Relaxed structures: YSb4Te7

In YSb4Te7, one Sb atom in 12 (3-fold site) was replaced by Sn, Pb or Bi. All runs used one cell of 36 atoms, in which the atoms and the lattice relaxed.

YSb4Te7 (P-3m1), relaxed in r2SCAN+D3(BJ):
{"group": "P-3m1", "cell": {"a": 4.353, "c": 23.941}, "sites": [["Sb", "2d", "1/3", "2/3", 0.5799], ["Sb", "2d", "1/3", "2/3", 0.8306], ["Te", "1b", 0, 0, 0.5], ["Te", "2c", 0, 0, 0.2336], ["Te", "2d", "1/3", "2/3", 0.0745], ["Te", "2d", "1/3", "2/3", 0.3508], ["Y", "1a", 0, 0, 0]]}

YSb4Te7 (P-3m1), relaxed in HSE06+D3(BJ):
{"group": "P-3m1", "cell": {"a": 4.273, "c": 23.052}, "sites": [["Sb", "2d", "1/3", "2/3", 0.1718], ["Sb", "2d", "1/3", "2/3", 0.4188], ["Te", "1b", 0, 0, 0.5], ["Te", "2c", 0, 0, 0.2393], ["Te", "2d", "1/3", "2/3", 0.653], ["Te", "2d", "1/3", "2/3", 0.9225], ["Y", "1a", 0, 0, 0]]}

Sn substituting for Sb (3-fold site) in YSb4Te7 (P-3m1), 1 in 12, relaxed in r2SCAN+D3(BJ):
{"group": "P31m", "cell": {"a": 7.496, "c": 24.316}, "sites": [["Sb", "1a", 0, 0, 0.4227], ["Sb", "2b", "1/3", "2/3", 0.1688], ["Sb", "2b", "1/3", "2/3", 0.4224], ["Sb", "3c", 0, 0.3333, 0.5812], ["Sb", "3c", 0, 0.334, 0.8308], ["Sn", "1a", 0, 0, 0.161], ["Te", "1a", 0, 0, 0.6502], ["Te", "1a", 0, 0, 0.9239], ["Te", "2b", "1/3", "2/3", 0.6503], ["Te", "2b", "1/3", "2/3", 0.9241], ["Te", "3c", 0, 0.3307, 0.3541], ["Te", "3c", 0, 0.3341, 0.0716], ["Te", "3c", 0, 0.6605, 0.2323], ["Te", "3c", 0, 0.6658, 0.5023], ["Te", "3c", 0, 0.6661, 0.7667], ["Y", "3c", 0, 0.6669, 0.9981]]}

Sn substituting for Sb (3-fold site) in YSb4Te7 (P-3m1), 1 in 12, relaxed in rVV10:
{"group": "P31m", "cell": {"a": 7.682, "c": 24.208}, "sites": [["Sb", "1a", 0, 0, 0.4202], ["Sb", "2b", "1/3", "2/3", 0.1726], ["Sb", "2b", "1/3", "2/3", 0.4196], ["Sb", "3c", 0, 0.3332, 0.5825], ["Sb", "3c", 0, 0.3341, 0.8281], ["Sn", "1a", 0, 0, 0.1648], ["Te", "1a", 0, 0, 0.6527], ["Te", "1a", 0, 0, 0.9247], ["Te", "2b", "1/3", "2/3", 0.6529], ["Te", "2b", "1/3", "2/3", 0.9248], ["Te", "3c", 0, 0.3297, 0.3502], ["Te", "3c", 0, 0.3347, 0.0718], ["Te", "3c", 0, 0.6622, 0.2371], ["Te", "3c", 0, 0.6653, 0.5017], ["Te", "3c", 0, 0.6661, 0.7627], ["Y", "3c", 0, 0.6671, 0.9986]]}

Sn substituting for Sb (3-fold site) in YSb4Te7 (P-3m1), 1 in 12, relaxed in HSE06+D3(BJ):
{"group": "P31m", "cell": {"a": 7.356, "c": 23.403}, "sites": [["Sb", "1a", 0, 0, 0.4209], ["Sb", "2b", "1/3", "2/3", 0.1718], ["Sb", "2b", "1/3", "2/3", 0.4203], ["Sb", "3c", 0, 0.3333, 0.5822], ["Sb", "3c", 0, 0.334, 0.8288], ["Sn", "1a", 0, 0, 0.1641], ["Te", "1a", 0, 0, 0.6536], ["Te", "1a", 0, 0, 0.9208], ["Te", "2b", "1/3", "2/3", 0.6539], ["Te", "2b", "1/3", "2/3", 0.9211], ["Te", "3c", 0, 0.3303, 0.3497], ["Te", "3c", 0, 0.3353, 0.0748], ["Te", "3c", 0, 0.6624, 0.2382], ["Te", "3c", 0, 0.6659, 0.5019], ["Te", "3c", 0, 0.6664, 0.7613], ["Y", "3c", 0, 0.6673, 0.9984]]}

Pb substituting for Sb (3-fold site) in YSb4Te7 (P-3m1), 1 in 12, relaxed in r2SCAN+D3(BJ):
{"group": "P31m", "cell": {"a": 7.511, "c": 24.365}, "sites": [["Pb", "1a", 0, 0, 0.16], ["Sb", "1a", 0, 0, 0.4242], ["Sb", "2b", "1/3", "2/3", 0.1689], ["Sb", "2b", "1/3", "2/3", 0.4234], ["Sb", "3c", 0, 0.3333, 0.5817], ["Sb", "3c", 0, 0.334, 0.8299], ["Te", "1a", 0, 0, 0.6504], ["Te", "1a", 0, 0, 0.9232], ["Te", "2b", "1/3", "2/3", 0.6505], ["Te", "2b", "1/3", "2/3", 0.9234], ["Te", "3c", 0, 0.3292, 0.3556], ["Te", "3c", 0, 0.3359, 0.0701], ["Te", "3c", 0, 0.6517, 0.2329], ["Te", "3c", 0, 0.6652, 0.5031], ["Te", "3c", 0, 0.6662, 0.7663], ["Y", "3c", 0, 0.6674, 0.997]]}

Pb substituting for Sb (3-fold site) in YSb4Te7 (P-3m1), 1 in 12, relaxed in rVV10:
{"group": "P31m", "cell": {"a": 7.692, "c": 24.237}, "sites": [["Pb", "1a", 0, 0, 0.1636], ["Sb", "1a", 0, 0, 0.4213], ["Sb", "2b", "1/3", "2/3", 0.173], ["Sb", "2b", "1/3", "2/3", 0.4201], ["Sb", "3c", 0, 0.3331, 0.5828], ["Sb", "3c", 0, 0.3341, 0.8275], ["Te", "1a", 0, 0, 0.6529], ["Te", "1a", 0, 0, 0.9242], ["Te", "2b", "1/3", "2/3", 0.653], ["Te", "2b", "1/3", "2/3", 0.9243], ["Te", "3c", 0, 0.328, 0.3512], ["Te", "3c", 0, 0.336, 0.0707], ["Te", "3c", 0, 0.6559, 0.2378], ["Te", "3c", 0, 0.6647, 0.5023], ["Te", "3c", 0, 0.666, 0.7623], ["Y", "3c", 0, 0.6674, 0.9978]]}

Pb substituting for Sb (3-fold site) in YSb4Te7 (P-3m1), 1 in 12, relaxed in HSE06+D3(BJ):
{"group": "P31m", "cell": {"a": 7.37, "c": 23.435}, "sites": [["Pb", "1a", 0, 0, 0.1633], ["Sb", "1a", 0, 0, 0.4223], ["Sb", "2b", "1/3", "2/3", 0.1722], ["Sb", "2b", "1/3", "2/3", 0.4211], ["Sb", "3c", 0, 0.3331, 0.5826], ["Sb", "3c", 0, 0.3341, 0.8282], ["Te", "1a", 0, 0, 0.6538], ["Te", "1a", 0, 0, 0.92], ["Te", "2b", "1/3", "2/3", 0.6539], ["Te", "2b", "1/3", "2/3", 0.9205], ["Te", "3c", 0, 0.3282, 0.3509], ["Te", "3c", 0, 0.3382, 0.0734], ["Te", "3c", 0, 0.6548, 0.239], ["Te", "3c", 0, 0.6651, 0.5026], ["Te", "3c", 0, 0.6664, 0.761], ["Y", "3c", 0, 0.6682, 0.9974]]}

Bi substituting for Sb (3-fold site) in YSb4Te7 (P-3m1), 1 in 12, relaxed in r2SCAN+D3(BJ):
{"group": "P31m", "cell": {"a": 7.553, "c": 23.966}, "sites": [["Bi", "1a", 0, 0, 0.1671], ["Sb", "1a", 0, 0, 0.4213], ["Sb", "2b", "1/3", "2/3", 0.1699], ["Sb", "2b", "1/3", "2/3", 0.4208], ["Sb", "3c", 0, 0.3333, 0.5801], ["Sb", "3c", 0, 0.3336, 0.8294], ["Te", "1a", 0, 0, 0.6492], ["Te", "1a", 0, 0, 0.9253], ["Te", "2b", "1/3", "2/3", 0.6493], ["Te", "2b", "1/3", "2/3", 0.9255], ["Te", "3c", 0, 0.3315, 0.3519], ["Te", "3c", 0, 0.3338, 0.0739], ["Te", "3c", 0, 0.6599, 0.2346], ["Te", "3c", 0, 0.6661, 0.5005], ["Te", "3c", 0, 0.6667, 0.7658], ["Y", "3c", 0, 0.6669, 0.9991]]}

Bi substituting for Sb (3-fold site) in YSb4Te7 (P-3m1), 1 in 12, relaxed in rVV10:
{"group": "P31m", "cell": {"a": 7.733, "c": 23.928}, "sites": [["Bi", "1a", 0, 0, 0.1698], ["Sb", "1a", 0, 0, 0.4193], ["Sb", "2b", "1/3", "2/3", 0.1727], ["Sb", "2b", "1/3", "2/3", 0.4188], ["Sb", "3c", 0, 0.3332, 0.5818], ["Sb", "3c", 0, 0.3333, 0.827], ["Te", "1a", 0, 0, 0.6522], ["Te", "1a", 0, 0, 0.9259], ["Te", "2b", "1/3", "2/3", 0.6521], ["Te", "2b", "1/3", "2/3", 0.9259], ["Te", "3c", 0, 0.3314, 0.3488], ["Te", "3c", 0, 0.3335, 0.0735], ["Te", "3c", 0, 0.6611, 0.2384], ["Te", "3c", 0, 0.666, 0.5004], ["Te", "3c", 0, 0.6665, 0.762], ["Y", "3c", 0, 0.6668, 0.9992]]}

Bi substituting for Sb (3-fold site) in YSb4Te7 (P-3m1), 1 in 12, relaxed in HSE06+D3(BJ):
{"group": "P31m", "cell": {"a": 7.414, "c": 23.069}, "sites": [["Bi", "1a", 0, 0, 0.1699], ["Sb", "1a", 0, 0, 0.4202], ["Sb", "2b", "1/3", "2/3", 0.1724], ["Sb", "2b", "1/3", "2/3", 0.4195], ["Sb", "3c", 0, 0.3331, 0.5815], ["Sb", "3c", 0, 0.3334, 0.8273], ["Te", "1a", 0, 0, 0.6531], ["Te", "1a", 0, 0, 0.9218], ["Te", "2b", "1/3", "2/3", 0.6531], ["Te", "2b", "1/3", "2/3", 0.922], ["Te", "3c", 0, 0.3308, 0.3482], ["Te", "3c", 0, 0.3349, 0.0765], ["Te", "3c", 0, 0.66, 0.2404], ["Te", "3c", 0, 0.6658, 0.5006], ["Te", "3c", 0, 0.6665, 0.7603], ["Y", "3c", 0, 0.6672, 0.9989]]}
